Relaxed structures: In2AsSb

One point defect at a time was put into In2AsSb: As vacancy; In-on-As antisite; In vacancy (next to 1 As and 3 Sb). The perfect cell has 36 atoms. Its lattice was held, and the atoms relaxed.

A neutral As vacancy in In2AsSb (P3m1), 36-atom cell, relaxed in PBE (Quantum ESPRESSO):
{"group": "R3m", "cell": {"a": 13.567, "c": 22.324}, "sites": [["As", "3a", 0, 0, 0.6215], ["As", "3a", 0, 0, 0.9575], ["As", "18c", 0.0061, 0.3378, 0.6229], ["In", "3a", 0, 0, 0.2211], ["In", "3a", 0, 0, 0.501], ["In", "3a", 0, 0, 0.837], ["In", "9b", 0.0989, 0.5495, 0.9895], ["In", "9b", 0.1085, 0.217, 0.0002], ["In", "9b", 0.1098, 0.2196, 0.6613], ["In", "18c", 0.0016, 0.3372, 0.8348], ["Sb", "9b", 0.0996, 0.1991, 0.1324], ["Sb", "9b", 0.1108, 0.2217, 0.4524], ["Sb", "9b", 0.1109, 0.2218, 0.7897]]}

A neutral In-on-As antisite in In2AsSb (P3m1), 36-atom cell, relaxed in PBE (Quantum ESPRESSO):
{"group": "R3m", "cell": {"a": 13.567, "c": 22.324}, "sites": [["As", "3a", 0, 0, 0.6251], ["As", "3a", 0, 0, 0.9591], ["As", "18c", 0.0006, 0.3355, 0.2924], ["In", "3a", 0, 0, 0.1676], ["In", "3a", 0, 0, 0.2931], ["In", "3a", 0, 0, 0.5047], ["In", "3a", 0, 0, 0.8388], ["In", "9b", 0.1025, 0.5512, 0.9966], ["In", "9b", 0.1104, 0.5552, 0.6608], ["In", "9b", 0.1108, 0.2216, 0.662], ["In", "18c", 0.001, 0.3342, 0.8393], ["Sb", "9b", 0.1085, 0.5543, 0.1249], ["Sb", "9b", 0.1093, 0.5547, 0.7896], ["Sb", "9b", 0.1111, 0.2221, 0.791]]}

A neutral In vacancy (next to 1 As and 3 Sb) in In2AsSb (P3m1), 36-atom cell, relaxed in PBE (Quantum ESPRESSO):
{"group": "R3m", "cell": {"a": 13.567, "c": 22.324}, "sites": [["As", "3a", 0, 0, 0.2752], ["As", "3a", 0, 0, 0.6261], ["As", "3a", 0, 0, 0.9576], ["As", "18c", 0.0029, 0.3358, 0.9595], ["In", "3a", 0, 0, 0.5061], ["In", "3a", 0, 0, 0.839], ["In", "9b", 0.1046, 0.2092, 0.3275], ["In", "9b", 0.1092, 0.5546, 0.3268], ["In", "9b", 0.1101, 0.2203, 0.9989], ["In", "18c", 0.0027, 0.325, 0.1721], ["Sb", "9b", 0.0892, 0.1783, 0.1283], ["Sb", "9b", 0.109, 0.5545, 0.4563], ["Sb", "9b", 0.1099, 0.555, 0.1247]]}
